Hexagonal NaCuSi from first principles

This crystal was built from LaCuSi (P63/mmc) by replacing La by Na.

How was it computed?
Our DFT code relaxed the cell in PBEsol, with our DFT code's soft PAW datasets, plane waves to 420 eV, Gaussian smearing of 0.1 eV. A copy was also relaxed with the machine-learned potential PET-MAD-S 1.6.

Computing times, on virtual CPUs of a shared Intel Xeon (Granite Rapids) server
Method | k-points | One run
PBEsol (our DFT code) | 11×11×5 | 27 s on 1 CPU
PET-MAD-S 1.6 | n/a | under 1 s on 1 CPU
One run is the wall time to compute the 6-atom cell from scratch, at fixed geometry with those k-points, plus any analysis of its bands, orbitals and charges, which differs between methods.

The plasma energy is the unscreened one, from the bands' slopes on the Fermi surface, which was sampled on a fine grid of its own, and not on the k-mesh. It is not the plasmon's energy, which is shifted by transitions between bands. Among metals that have been measured, Drude fits to optical data mostly come within 10% of such values for simple and noble metals. They are up to about 40% lower for transition metals and their compounds, and lower still for strongly correlated ones. The mean over directions is a root mean square, and can be far from the value in any one direction: here the values in the basal plane and along c differ by a factor of up to 1.6. The product ρλ of resistivity and mean free path follows from the Fermi surface alone, which was sampled on a fine grid of its own, and not on the k-mesh. It assumes one mean free path λ for all electrons, and gives neither ρ nor λ by itself. The smaller it is, the less resistivity a thin film's or wire's surfaces add. As a guide to real films it is rough: among metals that have been measured, fits to resistivity against thickness match it for some, and are larger for most, at times tenfold. The mean over directions is a harmonic one, and can be far from the value in any one direction: here the values in the basal plane and along c differ by a factor of up to 2.1.

Where are the atoms?
The crystal is hexagonal (P63/mmc). Its primitive cell in POSCAR format:
NaCuSi
1.0
3.9317 0 0
-1.9658 3.405 0
0 0 8.76
Si Cu Na
2 2 2
Direct
0.6667 0.3333 0.75
0.3333 0.6667 0.25
0.3333 0.6667 0.75
0.6667 0.3333 0.25
0 0 0.5
0 0 0

What is known of its stability?
At 0 K, PBEsol finds it unstable against strain. In PBEsol it is unstable against its elements.

What does the calculation predict?
Method | Formation energy (eV/atom) | Volume per atom (Å³) | Drude plasma energy (mean over directions), in eV | Resistivity times mean free path, ρλ (mean over directions), in 10⁻¹⁶ Ω m²
PBEsol | 0.192 | 19.55 | 6.87 | 8.51
PET-MAD-S 1.6 | 0.129 | 20.47 | n/a | n/a

It has no band gap in PBEsol, and the states at the Fermi level are mainly Si p. Local-orbital PBE in the program SIESTA has no result, as it relaxes the crystal to another structure.